Relaxed structures: RhPtCu2

One point defect at a time was put into RhPtCu2: Cu vacancy; Rh vacancy; Pt vacancy. The perfect cell has 32 atoms. Its lattice was held, and the atoms relaxed.

RhPtCu2 (P4/mmm), relaxed in r2SCAN:
{"group": "P4/mmm", "cell": {"a": 3.847, "c": 3.548}, "sites": [["Cu", "2f", 0, 0.5, 0], ["Pt", "1d", 0.5, 0.5, 0.5], ["Rh", "1b", 0, 0, 0.5]]}

RhPtCu2 (P4/mmm), relaxed in PBEsol:
{"group": "P4/mmm", "cell": {"a": 3.82, "c": 3.543}, "sites": [["Cu", "2f", 0, 0.5, 0], ["Pt", "1d", 0.5, 0.5, 0.5], ["Rh", "1b", 0, 0, 0.5]]}

A neutral Cu vacancy in RhPtCu2 (P4/mmm), 32-atom cell, relaxed in r2SCAN:
{"group": "Immm", "cell": {"a": 7.694, "b": 7.694, "c": 14.191}, "sites": [["Cu", "2b", 0, 0.5, 0.5], ["Cu", "2c", 0, 0, 0.5], ["Cu", "2d", 0, 0.5, 0], ["Cu", "4i", 0, 0, 0.2503], ["Cu", "4j", 0, 0.5, 0.252], ["Cu", "8k", 0.25, 0.25, 0.25], ["Cu", "8n", 0.2487, 0.2517, 0], ["Pt", "8l", 0, 0.2474, 0.1238], ["Pt", "8l", 0, 0.2506, 0.3755], ["Rh", "8m", 0.2435, 0, 0.1211], ["Rh", "8m", 0.2484, 0.5, 0.1254]]}

A neutral Cu vacancy in RhPtCu2 (P4/mmm), 32-atom cell, relaxed in PBEsol:
{"group": "Immm", "cell": {"a": 7.641, "b": 7.641, "c": 14.174}, "sites": [["Cu", "2a", 0, 0, 0], ["Cu", "2c", 0, 0, 0.5], ["Cu", "2d", 0, 0.5, 0], ["Cu", "4i", 0, 0, 0.2485], ["Cu", "4j", 0, 0.5, 0.2499], ["Cu", "8k", 0.25, 0.25, 0.25], ["Cu", "8n", 0.249, 0.2487, 0.5], ["Pt", "8l", 0, 0.2496, 0.1246], ["Pt", "8l", 0, 0.2532, 0.3766], ["Rh", "8m", 0.2445, 0.5, 0.3785], ["Rh", "8m", 0.2483, 0, 0.3746]]}

A neutral Rh vacancy in RhPtCu2 (P4/mmm), 32-atom cell, relaxed in r2SCAN:
{"group": "I4/mmm", "cell": {"a": 7.694, "c": 14.191}, "sites": [["Cu", "16n", 0, 0.2428, 0.122], ["Cu", "16n", 0, 0.2524, 0.3747], ["Pt", "8f", 0.25, 0.25, 0.25], ["Pt", "8h", 0.2494, 0.2494, 0], ["Rh", "2b", 0, 0, 0.5], ["Rh", "4c", 0, 0.5, 0], ["Rh", "4d", 0, 0.5, 0.25], ["Rh", "4e", 0, 0, 0.2501]]}

A neutral Rh vacancy in RhPtCu2 (P4/mmm), 32-atom cell, relaxed in PBEsol:
{"group": "I4/mmm", "cell": {"a": 7.641, "c": 14.174}, "sites": [["Cu", "16n", 0, 0.2427, 0.1221], ["Cu", "16n", 0, 0.2524, 0.3748], ["Pt", "8f", 0.25, 0.25, 0.25], ["Pt", "8h", 0.2493, 0.2493, 0], ["Rh", "2b", 0, 0, 0.5], ["Rh", "4c", 0, 0.5, 0], ["Rh", "4d", 0, 0.5, 0.25], ["Rh", "4e", 0, 0, 0.2506]]}

A neutral Pt vacancy in RhPtCu2 (P4/mmm), 32-atom cell, relaxed in r2SCAN:
{"group": "I4/mmm", "cell": {"a": 7.694, "c": 14.191}, "sites": [["Cu", "16n", 0, 0.2447, 0.1215], ["Cu", "16n", 0, 0.2506, 0.3741], ["Pt", "2b", 0, 0, 0.5], ["Pt", "4c", 0, 0.5, 0], ["Pt", "4d", 0, 0.5, 0.25], ["Pt", "4e", 0, 0, 0.2466], ["Rh", "8f", 0.25, 0.25, 0.25], ["Rh", "8h", 0.2499, 0.2499, 0]]}

A neutral Pt vacancy in RhPtCu2 (P4/mmm), 32-atom cell, relaxed in PBEsol:
{"group": "I4/mmm", "cell": {"a": 7.641, "c": 14.174}, "sites": [["Cu", "16n", 0, 0.2442, 0.3784], ["Cu", "16n", 0, 0.251, 0.1256], ["Pt", "2a", 0, 0, 0], ["Pt", "4c", 0, 0.5, 0], ["Pt", "4d", 0, 0.5, 0.25], ["Pt", "4e", 0, 0, 0.2523], ["Rh", "8f", 0.25, 0.25, 0.25], ["Rh", "8h", 0.2495, 0.2495, 0.5]]}
